Relaxed structures: Ge3Si11C2

In Ge3Si11C2, one C atom in 4 (next to 4 Si) was replaced by B, N or P. All runs used one cell of 32 atoms, in which the atoms and the lattice relaxed.

Ge3Si11C2 (P1), relaxed in PBEsol:
32
Lattice="-0.0001 7.2703 -0.0004 1.6284 -3.6349 -6.1579 -10.945 1.8181 -6.1313" pbc="T T T"
Si -9.173 0.001 -11.141
Si -9.173 3.636 -11.141
Si -6.944 0.001 -10.577
Si -6.945 3.636 -10.578
Si -6.748 1.818 -9.122
Si -6.748 5.453 -9.122
Ge -4.437 -1.817 -8.676
Ge -4.437 1.818 -8.676
Si -9.768 1.818 -7.987
Si -9.768 5.453 -7.988
C -7.866 1.818 -7.535
C -7.866 5.453 -7.535
Si -7.43 3.636 -6.587
Si -7.43 7.271 -6.587
Si -3.788 1.818 -6.434
Si -3.788 5.453 -6.434
C -1.908 -1.817 -5.973
C -1.908 1.818 -5.973
Si -5.117 0.001 -5.859
Si -5.117 3.636 -5.859
Si -1.603 0 -5.017
Si -1.603 3.635 -5.018
Ge 0.624 0 -4.165
Ge 0.624 3.635 -4.165
Si -5.101 3.635 -3.574
Si -5.101 7.271 -3.574
Si -2.863 0 -3.006
Si -2.863 3.635 -3.006
Ge -2.391 1.818 -1.559
Ge -2.392 5.453 -1.559
Si -0.019 1.818 -1.103
Si -0.02 5.453 -1.103

Ge3Si11C2 (P1), relaxed in HSE06:
32
Lattice="-0.0001 7.2941 0.0001 1.6283 -3.6471 -6.1737 -10.9529 1.8236 -6.1489" pbc="T T T"
Si -9.19 0 -11.191
Si -9.19 3.647 -11.191
Si -6.974 0 -10.592
Si -6.974 3.647 -10.592
Si -6.753 1.824 -9.149
Si -6.753 5.471 -9.149
Ge -4.433 -1.824 -8.72
Ge -4.433 1.823 -8.72
Si -9.782 1.824 -8.021
Si -9.782 5.471 -8.021
C -7.871 1.824 -7.555
C -7.871 5.471 -7.555
Si -7.429 3.647 -6.576
Si -7.429 7.294 -6.576
Si -3.806 1.824 -6.471
Si -3.806 5.471 -6.471
C -1.922 -1.823 -5.994
C -1.922 1.824 -5.994
Si -5.109 0 -5.861
Si -5.109 3.647 -5.861
Si -1.598 0 -5.011
Si -1.598 3.647 -5.011
Ge 0.645 0 -4.191
Ge 0.645 3.647 -4.191
Si -5.101 3.646 -3.577
Si -5.101 7.293 -3.577
Si -2.865 0 -2.996
Si -2.865 3.647 -2.996
Ge -2.394 1.824 -1.562
Ge -2.394 5.471 -1.562
Si -0.013 1.824 -1.115
Si -0.013 5.471 -1.115

B substituting for C (next to 4 Si) in Ge3Si11C2 (P1), 1 in 4, relaxed in r2SCAN:
32
Lattice="-0.0003 7.2559 -0.0004 1.6374 -3.6277 -6.2157 -11.0423 1.8147 -6.1987" pbc="T T T"
Si -9.23 0.01 -11.277
Si -9.226 3.62 -11.286
Si -7 0.027 -10.7
Si -6.998 3.603 -10.702
Si -6.782 1.815 -9.236
Si -6.811 5.443 -9.23
Ge -4.488 -1.816 -8.763
Ge -4.469 1.815 -8.793
Si -9.925 1.813 -8.113
Si -9.853 5.444 -8.088
B -7.945 1.814 -7.589
C -7.932 5.444 -7.617
Si -7.49 3.668 -6.625
Si -7.486 7.218 -6.624
Si -3.874 1.817 -6.527
Si -3.837 5.441 -6.509
C -1.954 -1.814 -6.03
C -1.979 1.815 -6.034
Si -5.173 -0.019 -5.889
Si -5.18 3.648 -5.895
Si -1.617 0.004 -5.045
Si -1.605 3.625 -5.034
Ge 0.623 0.004 -4.236
Ge 0.663 3.624 -4.223
Si -5.109 3.619 -3.607
Si -5.095 7.264 -3.6
Si -2.87 0.007 -3.005
Si -2.888 3.621 -3.018
Ge -2.433 5.431 -1.553
Ge -2.412 1.825 -1.545
Si -0.049 1.819 -1.118
Si -0.062 5.437 -1.126

B substituting for C (next to 4 Si) in Ge3Si11C2 (P1), 1 in 4, relaxed in PBEsol:
32
Lattice="-0.0003 7.2191 -0.0004 1.6374 -3.6093 -6.2001 -11.0167 1.8056 -6.1765" pbc="T T T"
Si -9.189 0.011 -11.232
Si -9.184 3.601 -11.243
Si -6.952 0.032 -10.671
Si -6.95 3.581 -10.673
Si -6.775 1.807 -9.193
Si -6.801 5.416 -9.198
Ge -4.463 1.807 -8.752
Ge -4.484 -1.806 -8.718
Si -9.899 1.803 -8.079
Si -9.827 5.416 -8.055
B -7.932 1.804 -7.553
C -7.916 5.417 -7.591
Si -7.477 3.654 -6.623
Si -7.471 7.176 -6.621
Si -3.845 1.808 -6.495
Si -3.804 5.413 -6.475
C -1.929 -1.806 -6.008
C -1.958 1.806 -6.013
Si -5.163 -0.02 -5.888
Si -5.171 3.631 -5.895
Si -1.615 0.004 -5.046
Si -1.602 3.606 -5.035
Ge 0.616 0.006 -4.217
Ge 0.657 3.605 -4.205
Si -5.114 3.598 -3.609
Si -5.097 7.231 -3.6
Si -2.869 0.008 -3.009
Si -2.891 3.601 -3.025
Ge -2.411 1.817 -1.538
Ge -2.437 5.402 -1.546
Si -0.054 1.811 -1.109
Si -0.07 5.407 -1.119

B substituting for C (next to 4 Si) in Ge3Si11C2 (P1), 1 in 4, relaxed in HSE06:
32
Lattice="-0.0003 7.2343 -0.0003 1.6388 -3.6171 -6.2166 -11.0261 1.8092 -6.1927" pbc="T T T"
Si -9.202 0.011 -11.274
Si -9.198 3.608 -11.284
Si -6.974 0.029 -10.695
Si -6.973 3.591 -10.697
Si -6.777 1.81 -9.224
Si -6.804 5.427 -9.218
Ge -4.481 -1.81 -8.754
Ge -4.463 1.81 -8.784
Si -9.91 1.807 -8.107
Si -9.834 5.427 -8.08
B -7.937 1.808 -7.581
C -7.92 5.428 -7.608
Si -7.481 3.661 -6.627
Si -7.476 7.192 -6.625
Si -3.857 1.811 -6.522
Si -3.819 5.424 -6.504
C -1.942 -1.809 -6.027
C -1.968 1.81 -6.032
Si -5.164 -0.02 -5.893
Si -5.171 3.638 -5.9
Si -1.614 0.004 -5.048
Si -1.602 3.614 -5.036
Ge 0.627 0.005 -4.234
Ge 0.669 3.613 -4.22
Si -5.108 3.608 -3.617
Si -5.092 7.243 -3.608
Si -2.87 0.008 -3.008
Si -2.891 3.61 -3.022
Ge -2.416 1.82 -1.537
Ge -2.439 5.414 -1.545
Si -0.051 1.814 -1.117
Si -0.065 5.42 -1.125

P substituting for C (next to 4 Si) in Ge3Si11C2 (P1), 1 in 4, relaxed in r2SCAN:
32
Lattice="-0.0074 7.4728 0.0029 1.6346 -3.7405 -6.2139 -11.0367 1.8766 -6.2036" pbc="T T T"
Si -9.28 -0.006 -11.277
Si -9.28 3.755 -11.284
Si -7.046 -0.015 -10.686
Si -7.051 3.763 -10.685
Si -6.653 1.871 -9.422
Si -6.781 5.608 -9.227
Ge -4.444 -1.87 -8.783
Ge -4.384 1.869 -8.808
Si -10.176 1.873 -8.185
Si -9.859 5.614 -8.096
P -7.947 1.872 -7.56
C -7.92 5.61 -7.602
Si -3.897 1.871 -6.512
Si -7.435 3.978 -6.53
Si -3.839 5.606 -6.503
Si -7.434 7.239 -6.526
C -1.953 -1.861 -6.027
C -1.997 1.86 -6.026
Si -5.11 -0.027 -5.857
Si -5.121 3.765 -5.866
Si -1.653 0.001 -5.076
Si -1.636 3.736 -5.052
Ge 0.616 0.001 -4.325
Ge 0.641 3.73 -4.23
Si -5.103 3.724 -3.575
Si -5.082 7.495 -3.559
Si -2.83 0.006 -2.98
Si -2.869 3.734 -3.002
Ge -2.433 1.889 -1.564
Ge -2.463 5.586 -1.563
Si -0.056 1.92 -1.12
Si -0.075 5.548 -1.125
